Relaxed structures: NiSi

In NiSi at 12 GPa, every Ni atom was replaced by Ti, Zr, Pd or Ir. Each began in the structure of NiSi, and the atoms and the lattice relaxed at 12 GPa within its symmetry.

ZrSi (F-43m), at 12 GPa, relaxed in PBEsol:
{"group": "F-43m", "cell": {"a": 5.724}, "sites": [["Si", "4d", 0.25, 0.25, 0.75], ["Zr", "4a", 0, 0, 0]]}
